Relaxed structures: Mg2VO4

In Mg2VO4, one V atom in 4 was replaced by Ti, Ag or Cd. All runs used one cell of 28 atoms, in which the atoms and the lattice relaxed.

Ti substituting for V in Mg2VO4 (Fd-3m), 1 in 4, spin-polarized, relaxed in PBEsol:
{"group": "P-4m2", "cell": {"a": 5.898, "c": 8.34}, "sites": [["Mg", "4j", 0, 0.2502, 0.3754], ["Mg", "4k", 0.2501, 0.5, 0.1255], ["O", "4j", 0, 0.2489, 0.6245], ["O", "4j", 0, 0.2539, 0.1275], ["O", "4k", 0.2499, 0.5, 0.3755], ["O", "4k", 0.2512, 0.5, 0.8756], ["Ti", "1a", 0, 0, 0], ["V", "1c", 0.5, 0.5, 0.5], ["V", "2g", 0, 0.5, 0.75]]}

Ti substituting for V in Mg2VO4 (Fd-3m), 1 in 4, spin-polarized, relaxed in r2SCAN:
{"group": "P-4m2", "cell": {"a": 5.886, "c": 8.374}, "sites": [["Mg", "4j", 0, 0.2507, 0.3759], ["Mg", "4k", 0.2502, 0.5, 0.1263], ["O", "4j", 0, 0.2499, 0.6227], ["O", "4j", 0, 0.2534, 0.1287], ["O", "4k", 0.2479, 0.5, 0.3758], ["O", "4k", 0.2495, 0.5, 0.8778], ["Ti", "1a", 0, 0, 0], ["V", "1c", 0.5, 0.5, 0.5], ["V", "2g", 0, 0.5, 0.7499]]}

Ti substituting for V in Mg2VO4 (Fd-3m), 1 in 4, spin-polarized, relaxed in HSE06:
{"group": "P-4m2", "cell": {"a": 5.879, "c": 8.364}, "sites": [["Mg", "4j", 0, 0.2508, 0.376], ["Mg", "4k", 0.2502, 0.5, 0.1264], ["O", "4j", 0, 0.2509, 0.6233], ["O", "4j", 0, 0.2524, 0.1282], ["O", "4k", 0.2483, 0.5, 0.8772], ["O", "4k", 0.2488, 0.5, 0.3764], ["Ti", "1a", 0, 0, 0], ["V", "1c", 0.5, 0.5, 0.5], ["V", "2g", 0, 0.5, 0.7497]]}

Ti substituting for V in Mg2VO4 (Fd-3m), 1 in 4, spin-polarized, relaxed in HISS:
{"group": "P-4m2", "cell": {"a": 5.859, "c": 8.334}, "sites": [["Mg", "4j", 0, 0.2508, 0.3759], ["Mg", "4k", 0.2501, 0.5, 0.1264], ["O", "4j", 0, 0.2512, 0.6235], ["O", "4j", 0, 0.2523, 0.1281], ["O", "4k", 0.248, 0.5, 0.877], ["O", "4k", 0.2491, 0.5, 0.3764], ["Ti", "1a", 0, 0, 0], ["V", "1c", 0.5, 0.5, 0.5], ["V", "2g", 0, 0.5, 0.7497]]}

Ag substituting for V in Mg2VO4 (Fd-3m), 1 in 4, spin-polarized, relaxed in PBEsol:
28
Lattice="-2.9752 -2.9758 -4.208 -2.9756 -2.9756 4.2081 -6.0509 6.0515 0.0004" pbc="T T T"
Ag -2.992 -2.971 -4.195
Mg -6.011 -1.449 -3.133
O -7.543 0.019 -3.088
O -4.489 0.092 -3.088
Mg -6.021 1.56 -3.133
O -4.77 -2.866 -3.008
O -7.263 2.977 -3.009
V -3.006 0.021 -2.089
V -9.026 0.09 -2.089
O -6.07 -4.166 -1.17
O -5.962 4.277 -1.17
Mg -4.541 -2.981 -1.089
O -8.956 -1.393 -1.09
O -3.032 -1.41 -1.06
O -9.001 1.52 -1.06
O -3.077 1.505 -1.09
Mg -7.491 3.092 -1.09
Mg -7.487 -2.925 -1.045
O -6.041 -1.343 -0.992
O -5.991 1.454 -0.992
Mg -4.545 3.036 -1.046
V -6.016 0.056 0.015
O -7.415 0.03 1.021
O -4.618 0.081 1.022
O -4.551 -2.929 1.089
Mg -2.98 -1.42 1.119
Mg -9.053 1.53 1.119
O -7.482 3.04 1.089

Cd substituting for V in Mg2VO4 (Fd-3m), 1 in 4, spin-polarized, relaxed in PBEsol:
{"group": "P-4m2", "cell": {"a": 5.965, "c": 8.511}, "sites": [["Cd", "1b", 0.5, 0.5, 0], ["Mg", "4j", 0, 0.262, 0.8731], ["Mg", "4k", 0.2497, 0.5, 0.6254], ["O", "4j", 0, 0.2388, 0.6141], ["O", "4j", 0, 0.2552, 0.1317], ["O", "4k", 0.2201, 0.5, 0.8474], ["O", "4k", 0.24, 0.5, 0.3778], ["V", "1d", 0, 0, 0.5], ["V", "2g", 0, 0.5, 0.2503]]}

Cd substituting for V in Mg2VO4 (Fd-3m), 1 in 4, spin-polarized, relaxed in r2SCAN:
{"group": "P-4m2", "cell": {"a": 5.952, "c": 8.542}, "sites": [["Cd", "1b", 0.5, 0.5, 0], ["Mg", "4j", 0, 0.2623, 0.8734], ["Mg", "4k", 0.2499, 0.5, 0.6254], ["O", "4j", 0, 0.2385, 0.614], ["O", "4j", 0, 0.256, 0.1299], ["O", "4k", 0.2202, 0.5, 0.8459], ["O", "4k", 0.2399, 0.5, 0.3789], ["V", "1d", 0, 0, 0.5], ["V", "2g", 0, 0.5, 0.2508]]}
